Crystal record: BaAg2HfS4 (I222)

This crystal was built from BaAg2HfSe4 (I222) by replacing Se by S.

How was it computed?
Structure relaxed by PBEsol in our DFT code. Also run on that structure: the hybrid HSE06 (VASP) and the hybrid DD-r2SCANH+SOC (our DFT code). Relaxed separately: the machine-learned potential PET-OMat-S+D3(BJ).

Computing times, on virtual CPUs of a shared AMD EPYC server
Method | k-points | One run
PBEsol (our DFT code) | 5×5×5 | 39 s on 1 CPU
r2SCAN (our DFT code) | 5×5×5 | 40 s on 1 CPU
HSE06 (VASP) | 3×3×3 | not given
DD-r2SCANH+SOC (our DFT code) | 3×3×3 | 3.4 min on 4 CPUs
PET-OMat-S+D3(BJ) | n/a | under 1 s on 1 CPU
One run is the wall time to compute the 8-atom cell from scratch, at fixed geometry with those k-points, plus any analysis of its bands, orbitals and charges, which differs between methods. One run of DD-r2SCANH+SOC (our DFT code) leaves out the run for its permittivity.

The formation energy's elemental references include the S8 molecule. DD-r2SCANH is a dielectric-dependent global hybrid on r2SCAN, whose share of exact exchange is 1/ε∞. By the cell's electronic permittivity in r2SCAN, 1/ε∞ is 15.7%.

Where are the atoms?
{"space_group": "I222 (No. 23)", "abc_angstrom": [6.456, 7.223, 8.227], "angles": [90, 90, 90], "sites": [["S", "8k", 0.3017, 0.1984, 0.3265], ["Ag", "4i", 0, 0, 0.3281], ["Ba", "2b", 0.5, 0, 0], ["Hf", "2d", 0, 0.5, 0]]}

Ba has 8 S at 3.25 to 3.30 Å; Hf has 4 S at 2.39 Å.

What is known of its stability?
At 0 K, PBEsol finds no imaginary vibration at the zone centre.

What does the calculation predict?
Property | Method and value
Band gap (eV) | PBEsol gives 0.86, HSE06 gives 1.72, DD-r2SCANH+SOC gives 2.03
Formation energy (eV/atom) | PBEsol gives −1.148, PET-OMat-S+D3(BJ) gives −1.208
Volume per atom (Å³) | PBEsol gives 23.98, PET-OMat-S+D3(BJ) gives 24.43
Bulk modulus (GPa) | PBEsol gives 41, PET-OMat-S+D3(BJ) gives 41
Harmonic-mean electron mass (m_e) | PBEsol gives 0.626
Harmonic-mean hole mass (m_e) | PBEsol gives 0.35
Shear modulus (GPa) | PBEsol gives 13, PET-OMat-S+D3(BJ) gives 11

In PBEsol the gap is indirect; the valence edge is mainly S p and Ag d.